Relaxed structures: HfN

One point defect at a time was put into HfN: Hf vacancy; C interstitial. The perfect cell has 36 atoms. Its lattice was held, and the atoms relaxed.

HfN (P63/mmc), relaxed in r2SCAN:
{"group": "P6_3/mmc", "cell": {"a": 3.144, "c": 5.428}, "sites": [["Hf", "2d", "1/3", "2/3", 0.75], ["N", "2a", 0, 0, 0]]}

A neutral Hf vacancy in HfN (P63/mmc), 36-atom cell, relaxed in r2SCAN:
{"group": "R3m", "cell": {"a": 9.431, "c": 16.283}, "sites": [["Hf", "3a", 0, 0, 0.3599], ["Hf", "3a", 0, 0, 0.6957], ["Hf", "9b", 0.1079, 0.2158, 0.8645], ["Hf", "9b", 0.108, 0.2159, 0.1921], ["Hf", "9b", 0.1093, 0.2186, 0.5263], ["Hf", "18c", 0.0069, 0.3352, 0.6948], ["N", "9b", 0.2162, 0.4324, 0.6087], ["N", "9b", 0.2165, 0.4329, 0.7809], ["N", "9b", 0.2197, 0.4393, 0.946], ["N", "9b", 0.2199, 0.4398, 0.1098], ["N", "9b", 0.221, 0.4419, 0.4439], ["N", "9b", 0.2219, 0.4438, 0.2771]]}

A neutral Hf vacancy in HfN (P63/mmc), 36-atom cell, relaxed in PBEsol:
{"group": "R3m", "cell": {"a": 9.383, "c": 16.172}, "sites": [["Hf", "3a", 0, 0, 0.3599], ["Hf", "3a", 0, 0, 0.6954], ["Hf", "9b", 0.1084, 0.2167, 0.8646], ["Hf", "9b", 0.1087, 0.2174, 0.1921], ["Hf", "9b", 0.1097, 0.2194, 0.5264], ["Hf", "18c", 0.0069, 0.3357, 0.6948], ["N", "9b", 0.2168, 0.4336, 0.6089], ["N", "9b", 0.217, 0.434, 0.7808], ["N", "9b", 0.2204, 0.4409, 0.9457], ["N", "9b", 0.2205, 0.4411, 0.1099], ["N", "9b", 0.2215, 0.4429, 0.444], ["N", "9b", 0.2219, 0.4439, 0.2771]]}

A neutral C interstitial in HfN (P63/mmc), 36-atom cell, relaxed in r2SCAN:
37
Lattice="0 5.4449 5.4277 -4.7154 2.7224 -5.4277 -4.7154 -2.7224 5.4277" pbc="T T T"
N -4.719 2.668 -2.674
Hf -7.878 0.822 -1.371
Hf -4.722 0.87 -1.337
Hf -6.297 3.551 -1.337
Hf -3.135 3.579 -1.289
Hf -1.682 0.944 -1.178
Hf -4.689 6.156 -1.235
N -7.89 2.614 0.001
N -4.722 2.684 0.037
N -6.287 5.395 0.037
N -4.731 8.11 0.023
N -1.546 2.723 0.077
N -3.076 5.393 0.072
Hf -6.29 1.757 1.363
Hf -3.15 1.778 1.41
Hf -4.685 4.482 1.41
N -3.145 -0.041 2.729
N -4.709 2.674 2.747
N -6.252 5.378 2.731
N -6.343 0.048 2.751
N -7.816 2.598 2.751
N -1.574 2.634 2.77
N -3.15 5.401 2.772
Hf -4.708 0.877 4.106
Hf -6.267 3.565 4.102
Hf -3.133 3.57 4.112
N -6.343 5.398 5.424
N -4.7 2.682 5.478
N -3.134 5.379 5.464
Hf -3.029 1.669 6.736
Hf -4.735 4.626 6.679
Hf -4.712 -0.982 6.826
Hf -7.878 4.491 6.823
Hf -1.567 4.474 6.817
Hf -6.246 1.764 6.872
C -4.43 2.18 8.178
N -5.1 3.339 8.178

A neutral C interstitial in HfN (P63/mmc), 36-atom cell, relaxed in PBEsol:
37
Lattice="0 5.4172 5.3907 -4.6914 2.7086 -5.3907 -4.6914 -2.7086 5.3907" pbc="T T T"
N -4.695 2.654 -2.657
Hf -7.843 0.819 -1.36
Hf -4.701 0.864 -1.332
Hf -6.263 3.532 -1.331
Hf -3.121 3.562 -1.282
Hf -1.674 0.944 -1.17
Hf -4.664 6.119 -1.223
N -7.845 2.599 -0.002
N -4.696 2.667 0.036
N -6.252 5.363 0.036
N -4.71 8.064 0.021
N -1.545 2.711 0.08
N -3.062 5.361 0.075
Hf -6.257 1.751 1.355
Hf -3.131 1.77 1.405
Hf -4.661 4.457 1.404
N -6.307 0.041 2.732
N -3.131 -0.039 2.709
N -7.777 2.587 2.732
N -4.685 2.66 2.729
N -6.222 5.35 2.71
N -1.564 2.622 2.753
N -3.135 5.377 2.755
Hf -4.688 0.868 4.078
Hf -6.239 3.548 4.073
Hf -3.114 3.556 4.082
N -4.671 2.67 5.442
N -6.309 5.378 5.383
N -3.122 5.358 5.427
Hf -4.714 4.606 6.634
Hf -3.01 1.657 6.687
Hf -4.686 -0.973 6.782
Hf -6.213 1.76 6.824
Hf -7.832 4.469 6.777
Hf -1.565 4.451 6.772
C -4.406 2.166 8.122
N -5.07 3.316 8.122
